Relaxed structures: RhPd5

Films of RhPd5 with (110) faces were cut to different thicknesses. Each has the bulk's composition, and bare surfaces. Indices refer to the conventional cell of the ordered crystal (P4/mmm). On the cubic axes of the simpler crystal in which Rh and Pd aren't told apart, (110) is of the type {100}. The in-plane lattice was held at the bulk's, and all atoms relaxed.

RhPd5 (P4/mmm), relaxed in r2SCAN:
{"group": "P4/mmm", "cell": {"a": 2.753, "c": 11.654}, "sites": [["Pd", "1d", 0.5, 0.5, 0.5], ["Pd", "2g", 0, 0, 0.3295], ["Pd", "2h", 0.5, 0.5, 0.1605], ["Rh", "1a", 0, 0, 0]]}

RhPd5 (P4/mmm), relaxed in PBEsol:
{"group": "P4/mmm", "cell": {"a": 2.73, "c": 11.575}, "sites": [["Pd", "1d", 0.5, 0.5, 0.5], ["Pd", "2g", 0, 0, 0.3302], ["Pd", "2h", 0.5, 0.5, 0.1613], ["Rh", "1a", 0, 0, 0]]}

RhPd5 (P4/mmm), relaxed in r2SCAN+D3(BJ)-ATM:
{"group": "P4/mmm", "cell": {"a": 2.746, "c": 11.63}, "sites": [["Pd", "1d", 0.5, 0.5, 0.5], ["Pd", "2g", 0, 0, 0.3297], ["Pd", "2h", 0.5, 0.5, 0.1608], ["Rh", "1a", 0, 0, 0]]}

The (110) surface of RhPd5 (P4/mmm), 3.9 Å film, relaxed in r2SCAN:
12
Lattice="11.6542 0 0 0 3.893 0 0 0 14.9293" pbc="T T F"
Pd 1.929 0 6.49
Pd 5.827 0 6.496
Pd 9.725 0 6.49
Pd 3.884 1.946 6.518
Pd 7.77 1.946 6.518
Rh 0 1.946 6.675
Rh 0 0 8.254
Pd 3.884 0 8.411
Pd 7.77 0 8.411
Pd 1.929 1.946 8.439
Pd 5.827 1.946 8.433
Pd 9.725 1.946 8.439

The (110) surface of RhPd5 (P4/mmm), 3.9 Å film, relaxed in PBEsol:
12
Lattice="11.5751 0 0 0 3.8605 0 0 0 14.9293" pbc="T T F"
Pd 1.905 0 6.505
Pd 5.788 0 6.517
Pd 9.67 0 6.505
Pd 3.849 1.93 6.532
Pd 7.726 1.93 6.532
Rh 0 1.93 6.655
Rh 0 0 8.275
Pd 3.849 0 8.398
Pd 7.726 0 8.398
Pd 1.905 1.93 8.424
Pd 5.788 1.93 8.412
Pd 9.67 1.93 8.424

The (110) surface of RhPd5 (P4/mmm), 3.9 Å film, relaxed in r2SCAN+D3(BJ)-ATM:
12
Lattice="11.6314 0 0 0 3.8825 0 0 0 14.9293" pbc="T T F"
Pd 1.926 0 6.488
Pd 5.816 0 6.495
Pd 9.705 0 6.488
Pd 3.877 1.941 6.516
Pd 7.755 1.941 6.516
Rh 0 1.941 6.673
Rh 0 0 8.256
Pd 3.877 0 8.414
Pd 7.755 0 8.414
Pd 1.926 1.941 8.441
Pd 5.816 1.941 8.434
Pd 9.705 1.941 8.441

The (110) surface of RhPd5 (P4/mmm), 5.8 Å film, relaxed in r2SCAN:
18
Lattice="11.6542 0 0 0 3.893 0 0 0 16.8585" pbc="T T F"
Pd 1.848 0 6.501
Pd 5.827 0 6.468
Pd 9.807 0 6.501
Pd 3.872 1.946 6.5
Pd 7.782 1.946 6.5
Rh 0 1.946 6.665
Rh 0 0 8.429
Pd 3.882 0 8.429
Pd 7.772 0 8.429
Pd 1.969 1.946 8.429
Pd 5.827 1.946 8.429
Pd 9.685 1.946 8.429
Rh 0 1.946 10.193
Pd 1.848 0 10.358
Pd 5.827 0 10.39
Pd 9.807 0 10.358
Pd 3.872 1.946 10.358
Pd 7.782 1.946 10.358

The (110) surface of RhPd5 (P4/mmm), 5.8 Å film, relaxed in PBEsol:
18
Lattice="11.5751 0 0 0 3.8605 0 0 0 16.8585" pbc="T T F"
Pd 1.847 0 6.514
Pd 5.788 0 6.502
Pd 9.728 0 6.514
Pd 3.843 1.93 6.524
Pd 7.732 1.93 6.524
Rh 0 1.93 6.66
Rh 0 0 8.429
Pd 3.849 0 8.429
Pd 7.727 0 8.429
Pd 1.939 1.93 8.429
Pd 5.788 1.93 8.429
Pd 9.636 1.93 8.429
Rh 0 1.93 10.199
Pd 1.847 0 10.344
Pd 9.728 0 10.344
Pd 3.843 1.93 10.334
Pd 7.732 1.93 10.334
Pd 5.788 0 10.356

The (110) surface of RhPd5 (P4/mmm), 5.8 Å film, relaxed in r2SCAN+D3(BJ)-ATM:
18
Lattice="11.6314 0 0 0 3.8825 0 0 0 16.8585" pbc="T T F"
Pd 1.848 0 6.5
Pd 5.816 0 6.472
Pd 9.784 0 6.5
Pd 3.863 1.941 6.501
Pd 7.769 1.941 6.501
Rh 0 1.941 6.661
Rh 0 0 8.429
Pd 3.874 0 8.429
Pd 7.757 0 8.429
Pd 1.963 1.941 8.429
Pd 5.816 1.941 8.429
Pd 9.668 1.941 8.429
Rh 0 1.941 10.197
Pd 1.848 0 10.359
Pd 5.816 0 10.386
Pd 9.784 0 10.359
Pd 3.863 1.941 10.358
Pd 7.769 1.941 10.358

The (110) surface of RhPd5 (P4/mmm), 7.7 Å film, relaxed in r2SCAN:
24
Lattice="11.6542 0 0 0 3.893 0 0 0 18.7878" pbc="T T F"
Pd 1.844 0 6.464
Pd 5.827 0 6.506
Pd 9.811 0 6.464
Pd 3.846 1.946 6.502
Pd 7.808 1.946 6.502
Rh 0 1.946 6.642
Pd 3.847 0 8.415
Pd 7.808 0 8.415
Pd 1.908 1.946 8.422
Pd 5.827 1.946 8.427
Pd 9.746 1.946 8.422
Rh 0 0 8.456
Rh 0 1.946 10.332
Pd 1.908 0 10.366
Pd 5.827 0 10.361
Pd 9.746 0 10.366
Pd 3.847 1.946 10.373
Pd 7.808 1.946 10.373
Rh 0 0 12.146
Pd 3.846 0 12.286
Pd 7.808 0 12.286
Pd 1.844 1.946 12.324
Pd 5.827 1.946 12.281
Pd 9.811 1.946 12.324

The (110) surface of RhPd5 (P4/mmm), 7.7 Å film, relaxed in PBEsol:
24
Lattice="11.5751 0 0 0 3.8605 0 0 0 18.7878" pbc="T T F"
Pd 1.845 0 6.501
Pd 5.788 0 6.526
Pd 9.73 0 6.501
Pd 3.827 1.93 6.531
Pd 7.748 1.93 6.531
Rh 0 1.93 6.653
Pd 3.829 0 8.423
Pd 7.746 0 8.423
Pd 1.899 1.93 8.432
Pd 5.788 1.93 8.431
Pd 9.676 1.93 8.432
Rh 0 0 8.455
Rh 0 1.93 10.333
Pd 1.899 0 10.356
Pd 5.788 0 10.356
Pd 9.676 0 10.356
Pd 3.829 1.93 10.365
Pd 7.746 1.93 10.365
Rh 0 0 12.135
Pd 3.827 0 12.257
Pd 7.748 0 12.257
Pd 1.845 1.93 12.287
Pd 5.788 1.93 12.262
Pd 9.73 1.93 12.287

The (110) surface of RhPd5 (P4/mmm), 7.7 Å film, relaxed in r2SCAN+D3(BJ)-ATM:
24
Lattice="11.6314 0 0 0 3.8825 0 0 0 18.7878" pbc="T T F"
Pd 1.844 0 6.47
Pd 5.816 0 6.507
Pd 9.788 0 6.47
Pd 3.84 1.941 6.504
Pd 7.791 1.941 6.504
Rh 0 1.941 6.642
Pd 3.842 0 8.418
Pd 7.789 0 8.418
Pd 1.906 1.941 8.425
Pd 5.816 1.941 8.429
Pd 9.725 1.941 8.425
Rh 0 0 8.457
Rh 0 1.941 10.331
Pd 1.906 0 10.363
Pd 5.816 0 10.359
Pd 9.725 0 10.363
Pd 3.842 1.941 10.37
Pd 7.789 1.941 10.37
Rh 0 0 12.146
Pd 3.84 0 12.284
Pd 7.791 0 12.284
Pd 1.844 1.941 12.318
Pd 5.816 1.941 12.281
Pd 9.788 1.941 12.318
